Crystal record: Cs3PS3 (R3m)

The starting structure is a calculated one, made by putting other elements into a structure from the Materials Project or the Crystallography Open Database and relaxing it with the learned potential PET-OMat.

Structure relaxed by r2SCAN in our DFT code. Relaxed separately: the hybrid HSE06 (VASP), PBEsol (our DFT code) and the machine-learned potential MACE-MPA-0.

Computing times, on virtual CPUs of a shared AMD EPYC server
Method | k-points | One run
r2SCAN (our DFT code) | 5×5×5 | 54 s on 1 CPU
PBEsol (our DFT code) | 5×5×5 | 32 s on 1 CPU
r2SCAN+D3(BJ) (our DFT code) | 5×5×5 | 29 s on 1 CPU
TM (VASP) | 5×5×5 | not given
DD-RSH-CAM (VASP) | 3×3×3 | not given
HSE06 (VASP) | 3×3×3 | not given
MACE-MPA-0 | n/a | under 1 s on 1 CPU
One run is the wall time to compute the 7-atom cell from scratch, at fixed geometry with those k-points, plus any analysis of its bands, orbitals and charges, which differs between methods. One run of DD-RSH-CAM (VASP) leaves out the run for its permittivity. Semilocal runs correct the energies, forces and stresses of HSE06 (VASP) for a coarse k-mesh, and a single run's time leaves them out.

The formation energy's elemental references include orthorhombic P and the S8 molecule. The HSE06 k-mesh is coarse, which can put its gap about 0.05 eV off.

The crystal is trigonal, R3m (No. 160, hexagonal axes), with a = 10.895 Å, c = 7.021 Å. Its sites are P 3a (0, 0, 0.385); S 9b (0.2077, 0.1039, 0.500); Cs 9b (0.2676, 0.1338, 0.002).

Band gap (eV): r2SCAN gives 2.76, HSE06 gives 3.31, PBEsol gives 2.32
Formation energy (eV/atom): r2SCAN gives −1.139, HSE06 gives −1.008, PBEsol gives −0.989, MACE-MPA-0 gives −0.926
Volume per atom (Å³): r2SCAN gives 34.37, HSE06 gives 35.46, PBEsol gives 32.62, MACE-MPA-0 gives 35.92
Mean static permittivity: r2SCAN gives 8.8, PBEsol gives 9.5
Bulk modulus (GPa): PBEsol gives 15, MACE-MPA-0 gives 15
Harmonic-mean electron mass (m_e): r2SCAN gives 0.689, HSE06 gives 0.707, PBEsol gives 0.620
Harmonic-mean hole mass (m_e): HSE06 gives 2.34

In r2SCAN the gap is indirect; the valence edge is mainly S p. Local-orbital BLYP in the program SIESTA disagrees on the volume per atom, giving 40.27 Å³. The hybrid DD-RSH-CAM in the program VASP disagrees on the band gap, giving 4.30 eV.

At 0 K, r2SCAN finds no imaginary vibration at the zone centre, though local-orbital BLYP in the program SIESTA finds almost no stiffness against one strain.